MgHgCd6S4Se4 (Pm)

This crystal was derived from BeZn3S2Se2 (R3m; itself made from BeZn3S4 by substitution) by replacing Zn by Cd, then replacing Be by Hg, then replacing 50% of the Hg by Mg in an ordered pattern.

HSE06: hybrid DFT (VASP), gave the structure
r2SCAN: meta-GGA DFT (VASP), relaxed for itself

Computing times, on virtual CPUs of a shared Intel Xeon server
Method | k-points | One run
HSE06 (VASP) | 3×2×1 | 5.4 min on 6 CPUs
r2SCAN (VASP) | 6×3×2 | 3.9 min on 8 CPUs
TASK (VASP) | 6×3×2 | 6.3 min on 4 CPUs
M06-HF (VASP) | 3×2×1 | 7.8 min on 8 CPUs
One run is the wall time to compute the 16-atom cell from scratch, at fixed geometry with those k-points, plus any analysis of its bands, orbitals and charges, which differs between methods. Semilocal runs correct the energies, forces and stresses of HSE06 (VASP) for a coarse k-mesh, and a single run's time leaves them out.

Spin-orbit coupling is left out of the properties listed below, though the crystal holds Hg. The formation energy's elemental references include the S8 molecule. The HSE06 k-mesh is coarse, which can put its gap about 0.1 eV off.

Band gap (eV): HSE06 gives 1.59, r2SCAN gives 1.06
Formation energy (eV/atom): HSE06 gives −0.771, r2SCAN gives −0.793
Volume per atom (Å³): HSE06 gives 26.94, r2SCAN gives 26.86

In HSE06 the gap is direct in this ordered cell; the valence edge is mainly Se p; the conduction edge is mainly Cd s and S s. M06-HF typically makes a semiconductor's gap 4.5 eV too wide. The hybrid M06-HF in the program VASP disagrees on the band gap, giving 6.38 eV. PBEsol in the program GPAW disagrees on the band gap, giving 0.57 eV.

At 0 K, the machine-learned potential PET-MAD-S 1.6 finds no imaginary vibration in a supercell of 32 atoms.

The crystal is monoclinic, Pm (No. 6), with a = 7.330 Å, b = 4.243 Å, c = 14.072 Å, β = 100.1°. Its sites are Mg 1a (0.251, 0, 0.7614); Hg 1b (0.755, 1/2, 0.7576); S 1a (0.061, 0, 0.1830), 1b (0.561, 1/2, 0.1822), 1a (0.312, 0, 0.9378), 1b (0.815, 1/2, 0.9434); Cd 1a (0.000, 0, 0.9988), 1b (0.498, 1/2, 0.9977), 1a (0.747, 0, 0.2406), 1b (0.246, 1/2, 0.2400), 1b (0.002, 1/2, 0.5035), 1a (0.500, 0, 0.5012); Se 1a (0.812, 0, 0.4331), 1b (0.310, 1/2, 0.4316), 1b (0.076, 1/2, 0.6954), 1a (0.553, 0, 0.6925).